Relaxed structures: NiCr2O4

One point defect at a time was put into NiCr2O4: Cr-on-Ni antisite; O interstitial. The perfect cell has 28 atoms. Its lattice was held, and the atoms relaxed.

NiCr2O4 (Fd-3m), spin-polarized, relaxed in r2SCAN (VASP):
{"group": "Fd-3m", "origin": 2, "cell": {"a": 8.294}, "sites": [["Cr", "16c", 0, 0, 0], ["Ni", "8b", 0.125, 0.125, 0.625], ["O", "32e", 0.0111, 0.0111, 0.2389]]}

A neutral Cr-on-Ni antisite in NiCr2O4 (Fd-3m), 28-atom cell, spin-polarized, relaxed in PBEsol (VASP):
{"group": "P-4m2", "cell": {"a": 5.81, "c": 8.217}, "sites": [["Cr", "1c", 0.5, 0.5, 0.5], ["Cr", "4j", 0, 0.2477, 0.3739], ["Cr", "4k", 0.2487, 0.5, 0.1231], ["Ni", "1a", 0, 0, 0], ["Ni", "2g", 0, 0.5, 0.7534], ["O", "4j", 0, 0.2267, 0.6136], ["O", "4j", 0, 0.2731, 0.1363], ["O", "4k", 0.2301, 0.5, 0.3653], ["O", "4k", 0.2744, 0.5, 0.8868]]}

A neutral O interstitial in NiCr2O4 (Fd-3m), 28-atom cell, spin-polarized, relaxed in r2SCAN (VASP):
29
Lattice="-1.8187 -2.9325 -4.7424 -5.0774 2.9325 0.1339 3.2587 5.8649 -4.8763" pbc="T T T"
O 0.609 1.85 -8.343
O -2.09 5.914 -8.173
O -1.998 3.017 -8.149
O 0.262 4.813 -7.257
Cr -0.322 3.027 -7.022
Cr -2.864 4.454 -7.044
O 1.461 3.007 -6.109
O -1.158 1.542 -6.002
O -3.538 2.911 -5.942
O -1.389 4.242 -5.812
Ni -0.112 5.721 -5.487
Ni -0.293 -0.131 -5.262
Cr -6.758 0.05 -4.661
Cr -1.941 2.842 -4.712
O -1.812 -1.114 -4.193
Ni -3.476 -0.146 -4.016
Ni -3.44 5.94 -4.008
O -0.27 2.977 -3.578
O -2.626 4.206 -3.48
O -2.553 1.506 -3.447
O -5.072 2.993 -3.222
Cr -1.057 -1.336 -2.4
Cr -0.84 1.527 -2.375
Cr -0.976 4.425 -2.391
Cr -3.405 2.818 -2.308
O -4.197 4.224 -1.358
O -1.729 2.947 -1.303
O -4.392 1.519 -1.15
O -1.433 0.162 -1.128

A neutral O interstitial in NiCr2O4 (Fd-3m), 28-atom cell, spin-polarized, relaxed in PBEsol (VASP):
29
Lattice="-1.8017 -2.9051 -4.6982 -5.0301 2.9051 0.1326 3.2283 5.8103 -4.8308" pbc="T T T"
O 0.609 1.838 -8.26
O -1.975 2.982 -8.068
O -2.068 5.844 -8.1
O 0.251 4.771 -7.179
Cr -0.31 3.012 -6.965
Cr -2.834 4.404 -6.977
O 1.453 2.966 -6.07
O -1.151 1.567 -5.945
O -3.499 2.883 -5.881
O -1.379 4.205 -5.746
Ni -0.096 5.67 -5.401
Ni -0.276 -0.121 -5.241
Cr -1.934 2.825 -4.657
Cr -6.694 0.043 -4.611
O -1.808 -1.123 -4.16
Ni 1.594 3.001 -4.12
Ni -3.459 -0.171 -3.984
O -0.285 2.951 -3.527
O -2.517 1.485 -3.41
O -2.599 4.191 -3.443
O -5.024 2.958 -3.208
Cr -1.047 -1.336 -2.382
Cr -0.826 1.5 -2.352
Cr -0.97 4.386 -2.363
Cr -3.374 2.793 -2.297
O -1.712 2.913 -1.291
O -4.147 4.18 -1.349
O -1.416 0.155 -1.113
O -4.35 1.524 -1.15
